Relaxed structures: MnP

Films of MnP with (001) faces were cut to different thicknesses. Each has the bulk's composition, and bare surfaces. The in-plane lattice was held at the bulk's, and all atoms relaxed.

The (001) surface of MnP (Pnma), 5.9 Å film, spin-polarized, relaxed in PBE (Quantum ESPRESSO):
8
Lattice="5.1884 0 0 0 3.1591 0 0 0 18.0318" pbc="T T F"
P 3.594 0.79 6.428
Mn 5.086 2.369 7.331
Mn 2.627 2.369 7.826
P 1.085 0.79 8.517
P 4.103 2.369 9.515
Mn 2.561 0.79 10.206
Mn 0.102 0.79 10.7
P 1.595 2.369 11.604
